Relaxed structures: HgS

One point defect at a time was put into HgS: Hg-on-S antisite; Ar interstitial. The perfect cell has 36 atoms. Its lattice was held, and the atoms relaxed.

HgS (P63mc), relaxed in LDA (SIESTA):
{"group": "P6_3mc", "cell": {"a": 4.143, "c": 6.763}, "sites": [["Hg", "2b", "1/3", "2/3", 0.4998], ["S", "2b", "1/3", "2/3", 0.8752]]}

A neutral Hg-on-S antisite in HgS (P63mc), 36-atom cell, relaxed in PBEsol (Quantum ESPRESSO):
{"group": "R3m", "cell": {"a": 12.466, "c": 20.325}, "sites": [["Hg", "3a", 0, 0, 0.0104], ["Hg", "3a", 0, 0, 0.222], ["Hg", "3a", 0, 0, 0.5559], ["Hg", "3a", 0, 0, 0.8735], ["Hg", "9b", 0.2126, 0.4251, 0.7283], ["Hg", "9b", 0.2196, 0.1098, 0.3906], ["Hg", "9b", 0.2211, 0.4422, 0.3849], ["Hg", "18c", 0.0007, 0.3364, 0.2224], ["S", "3a", 0, 0, 0.3474], ["S", "3a", 0, 0, 0.6813], ["S", "9b", 0.2204, 0.4408, 0.5107], ["S", "9b", 0.2215, 0.4431, 0.8507], ["S", "9b", 0.2218, 0.1109, 0.5153], ["S", "18c", 0.0025, 0.3336, 0.0139]]}

A neutral Hg-on-S antisite in HgS (P63mc), 36-atom cell, relaxed in LDA (SIESTA):
{"group": "R3m", "cell": {"a": 12.43, "c": 20.29}, "sites": [["Hg", "3a", 0, 0, 0.2361], ["Hg", "3a", 0, 0, 0.555], ["Hg", "3a", 0, 0, 0.8555], ["Hg", "3a", 0, 0, 0.989], ["Hg", "9b", 0.2152, 0.1076, 0.066], ["Hg", "9b", 0.2178, 0.4356, 0.3759], ["Hg", "9b", 0.2204, 0.4407, 0.0615], ["Hg", "18c", 0.0078, 0.3391, 0.5568], ["S", "3a", 0, 0, 0.3588], ["S", "3a", 0, 0, 0.6816], ["S", "9b", 0.2179, 0.1089, 0.1882], ["S", "9b", 0.2183, 0.4367, 0.5032], ["S", "9b", 0.2206, 0.4412, 0.1862], ["S", "18c", 0.0011, 0.3239, 0.015]]}

A neutral Ar interstitial in HgS (P63mc), 36-atom cell, relaxed in PBEsol (Quantum ESPRESSO):
{"group": "R3m", "cell": {"a": 12.466, "c": 20.325}, "sites": [["Ar", "3a", 0, 0, 0.7283], ["Hg", "9b", 0.1082, 0.5541, 0.5], ["Hg", "9b", 0.1085, 0.2171, 0.5069], ["Hg", "9b", 0.1106, 0.5553, 0.8268], ["Hg", "9b", 0.2093, 0.4185, 0.3335], ["Hg", "9b", 0.2204, 0.4408, 0.6624], ["Hg", "9b", 0.2209, 0.4419, 0.0021], ["S", "9b", 0.105, 0.2099, 0.2867], ["S", "9b", 0.1089, 0.2178, 0.6296], ["S", "9b", 0.1111, 0.2221, 0.9586], ["S", "9b", 0.2158, 0.4316, 0.4624], ["S", "9b", 0.2195, 0.1098, 0.4592], ["S", "9b", 0.222, 0.444, 0.7888]]}
